Relaxed structures: Zn4SnGeSi2N8

A uniaxial stress strained Zn4SnGeSi2N8 along [100]. Positive strain is tensile. Indices refer to the conventional cell of the ordered crystal (P1). The atoms and the rest of the lattice relaxed, so that the only stress is the imposed one.

Zn4SnGeSi2N8 (P1), -1% uniaxial strain along [100], relaxed in PBE (VASP):
16
Lattice="5.1793 0.0003 0 -0.0047 -0.0178 6.5162 0.0058 -5.4907 0.0007" pbc="T T T"
Ge 2.568 -2.342 0.886
N 2.016 -0.578 0.866
Zn 5.159 -0.495 0.884
N 4.45 -2.48 1.004
N 1.742 -3.157 2.346
Zn 2.598 -5.009 2.474
Si 5.159 -3.182 2.472
N 4.647 -4.887 2.655
N 4.647 -2.151 3.848
Zn 2.582 -2.283 4.004
Si 0.005 -0.444 4.004
N 1.745 -0.444 4.03
N 4.642 -5.22 5.526
Sn 2.58 -5.097 5.685
Zn 5.157 -3.168 5.665
N 2.02 -3.127 5.787

Zn4SnGeSi2N8 (P1), -2% uniaxial strain along [100], relaxed in PBE (VASP):
16
Lattice="5.127 0.0008 0 -0.0046 -0.0185 6.5336 0.0052 -5.5016 0.0012" pbc="T T T"
Ge 2.54 -2.346 0.887
N 1.999 -0.58 0.869
Zn 5.097 -0.495 0.89
N 4.413 -2.486 1.008
N 1.734 -3.164 2.353
Zn 2.567 -5.02 2.478
Si 5.106 -3.188 2.48
N 4.602 -4.895 2.665
N 4.602 -2.155 3.856
Zn 2.552 -2.29 4.017
Si 0.003 -0.445 4.013
N 1.738 -0.446 4.039
N 4.6 -5.231 5.54
Sn 2.543 -5.106 5.704
Zn 5.095 -3.172 5.677
N 2.003 -3.132 5.803

Zn4SnGeSi2N8 (P1), -3% uniaxial strain along [100], relaxed in PBE (VASP):
16
Lattice="5.0747 0.0015 -0.0001 -0.0048 -0.0194 6.5519 0.0044 -5.5132 0.002" pbc="T T T"
Ge 2.51 -2.351 0.889
N 1.982 -0.582 0.872
Zn 5.034 -0.495 0.896
N 4.376 -2.492 1.012
N 1.726 -3.171 2.36
Zn 2.535 -5.031 2.483
Si 5.053 -3.195 2.489
N 4.558 -4.903 2.675
N 4.558 -2.158 3.864
Zn 2.52 -2.298 4.031
Si 0 -0.446 4.022
N 1.731 -0.449 4.049
N 4.559 -5.243 5.555
Sn 2.505 -5.117 5.723
Zn 5.031 -3.176 5.689
N 1.985 -3.139 5.821

Zn4SnGeSi2N8 (P1), -3% uniaxial strain along [100], other dimensions held, relaxed in PBE (VASP):
16
Lattice="5.0747 -0.0001 -0.0001 -0.0047 -0.0172 6.4999 0.0061 -5.4804 0.0002" pbc="T T T"
Ge 2.513 -2.336 0.88
N 1.977 -0.577 0.868
Zn 5.036 -0.491 0.89
N 4.374 -2.476 0.998
N 1.724 -3.154 2.342
Zn 2.542 -5 2.463
Si 5.055 -3.178 2.467
N 4.557 -4.878 2.649
N 4.556 -2.149 3.837
Zn 2.526 -2.286 3.997
Si 0.002 -0.445 3.992
N 1.728 -0.448 4.015
N 4.561 -5.209 5.515
Zn 5.034 -3.156 5.642
Sn 2.512 -5.083 5.675
N 1.982 -3.116 5.77
